Relaxed structures: GaAlS3

One point defect at a time was put into GaAlS3: Ga vacancy; Al-on-Ga antisite. The perfect cell has 40 atoms. Its lattice was held, and the atoms relaxed.

A neutral Ga vacancy in GaAlS3 (R32), 40-atom cell, relaxed in r2SCAN:
{"group": "R3", "cell": {"a": 12.191, "c": 16.518}, "sites": [["Al", "3a", 0, 0, 0.1023], ["Al", "3a", 0, 0, 0.8971], ["Al", "9b", 0.0057, 0.505, 0.0995], ["Al", "9b", 0.0057, 0.5023, 0.903], ["Ga", "3a", 0, 0, 0.5806], ["Ga", "9b", 0.0031, 0.4995, 0.3984], ["Ga", "9b", 0.1624, 0.3356, 0.9388], ["S", "9b", 0.0016, 0.3438, 0.4985], ["S", "9b", 0.0026, 0.6545, 0.0026], ["S", "9b", 0.0119, 0.8327, 0.8329], ["S", "9b", 0.0182, 0.1822, 0.3333], ["S", "9b", 0.1497, 0.0017, 0.9998], ["S", "9b", 0.1676, 0.1603, 0.5018], ["S", "9b", 0.1687, 0.4863, 0.331], ["S", "9b", 0.1695, 0.6819, 0.8344]]}

A neutral Ga vacancy in GaAlS3 (R32), 40-atom cell, relaxed in PBEsol:
{"group": "R3", "cell": {"a": 12.155, "c": 16.434}, "sites": [["Al", "3a", 0, 0, 0.1025], ["Al", "3a", 0, 0, 0.8968], ["Al", "9b", 0.0053, 0.5047, 0.0994], ["Al", "9b", 0.0061, 0.5029, 0.9033], ["Ga", "3a", 0, 0, 0.5807], ["Ga", "9b", 0.0032, 0.4995, 0.3981], ["Ga", "9b", 0.162, 0.3362, 0.9391], ["S", "9b", 0.0013, 0.3444, 0.4989], ["S", "9b", 0.0025, 0.6541, 0.0023], ["S", "9b", 0.0126, 0.8323, 0.833], ["S", "9b", 0.0181, 0.1798, 0.3344], ["S", "9b", 0.1491, 0.0017, 0.9998], ["S", "9b", 0.1676, 0.1587, 0.5001], ["S", "9b", 0.1693, 0.486, 0.3309], ["S", "9b", 0.1695, 0.6828, 0.8345]]}

A neutral Al-on-Ga antisite in GaAlS3 (R32), 40-atom cell, relaxed in r2SCAN:
{"group": "R3", "cell": {"a": 12.191, "c": 16.518}, "sites": [["Al", "3a", 0, 0, 0.1003], ["Al", "3a", 0, 0, 0.4032], ["Al", "3a", 0, 0, 0.8987], ["Al", "9b", 0.0002, 0.4998, 0.8993], ["Al", "9b", 0.0005, 0.5002, 0.1002], ["Ga", "3a", 0, 0, 0.6032], ["Ga", "9b", 0.1665, 0.8329, 0.7321], ["Ga", "9b", 0.167, 0.3347, 0.9355], ["S", "9b", 0.0001, 0.15, 0.9997], ["S", "9b", 0.0117, 0.8328, 0.8331], ["S", "9b", 0.0121, 0.3335, 0.8333], ["S", "9b", 0.0167, 0.1803, 0.3338], ["S", "9b", 0.0174, 0.6836, 0.3327], ["S", "9b", 0.1538, 0.1536, 0.499], ["S", "9b", 0.1661, 0.4826, 0.333], ["S", "9b", 0.1665, 0.6784, 0.833]]}

A neutral Al-on-Ga antisite in GaAlS3 (R32), 40-atom cell, relaxed in PBEsol:
{"group": "R3", "cell": {"a": 12.155, "c": 16.434}, "sites": [["Al", "3a", 0, 0, 0.1005], ["Al", "3a", 0, 0, 0.403], ["Al", "3a", 0, 0, 0.8986], ["Al", "9b", 0.0003, 0.4998, 0.8993], ["Al", "9b", 0.0006, 0.5002, 0.1004], ["Ga", "3a", 0, 0, 0.6032], ["Ga", "9b", 0.1665, 0.8329, 0.7319], ["Ga", "9b", 0.167, 0.3347, 0.9355], ["S", "9b", 0.0002, 0.1494, 0.9997], ["S", "9b", 0.0125, 0.8328, 0.8332], ["S", "9b", 0.0128, 0.3335, 0.8333], ["S", "9b", 0.0173, 0.1808, 0.3337], ["S", "9b", 0.018, 0.6842, 0.3328], ["S", "9b", 0.1533, 0.153, 0.4991], ["S", "9b", 0.1661, 0.482, 0.3331], ["S", "9b", 0.1665, 0.6791, 0.833]]}
